Ga4AlPAs4 (I-4m2)

The starting structure is that of GaAs (F-43m), with 1/5 of the As replaced by P and 1/5 of the Ga replaced by Al in one ordered arrangement.

PBEsol: plane-wave DFT (VASP), gave the structure
HSE06: hybrid DFT (VASP), at the PBEsol geometry
MACE-MPA-0: machine-learned potential, relaxed for itself

Computing times, on virtual CPUs of a shared server
Method | k-points | One run
PBEsol (VASP) | 6×6×6 | 4.1 min on 1 CPU
r2SCAN+rVV10 (VASP) | 6×6×6 | 8.8 min on 2 CPUs
HSE06 (VASP) | 3×3×3 | 6.3 min on 4 CPUs
MACE-MPA-0 | n/a | under 1 s on 1 CPU
One run is the wall time to compute the 10-atom cell from scratch, at fixed geometry with those k-points, plus any analysis of its bands, orbitals and charges, which differs between methods.

The formation energy's elemental references include orthorhombic P. The hardness isn't simulated, but is estimated as 0.151 times the shear modulus, by Teter's empirical rule. In tests on known covalent crystals, that was typically within 20% of the measured hardness, and at times 50% off. It leaves out the hardening of real samples by alloying, dopants and other defects.

The crystal is tetragonal (I-4m2). Its primitive cell in extended XYZ format, in Å:
10
Lattice="0 -3.9778 0 -3.9778 0 0 1.9889 -1.9889 -14.0226" pbc="T T T"
Al 0 0 0
P -1.989 -3.978 -7.011
Ga 0 -3.978 -11.168
Ga -1.989 -1.989 -2.854
Ga 0 -3.978 -5.693
Ga -1.989 -1.989 -8.329
As -1.989 -3.978 -1.428
As 0 -1.989 -4.273
As 0 -1.989 -9.749
As -1.989 -3.978 -12.595

Property | Method and value
Band gap (eV) | PBEsol gives 0.91, HSE06 gives 1.86
Formation energy (eV/atom) | PBEsol gives −0.348, MACE-MPA-0 gives −0.391
Volume per atom (Å³) | PBEsol gives 22.19, MACE-MPA-0 gives 23.02
Bulk modulus (GPa) | PBEsol gives 73, MACE-MPA-0 gives 72
Vickers hardness estimate (GPa) | PBEsol gives 6.7, MACE-MPA-0 gives 5.6

In PBEsol the gap is direct; the valence edge is mainly As p; the conduction edge is mainly Ga s and As s.

At 0 K, PBEsol finds no imaginary vibration at the zone centre.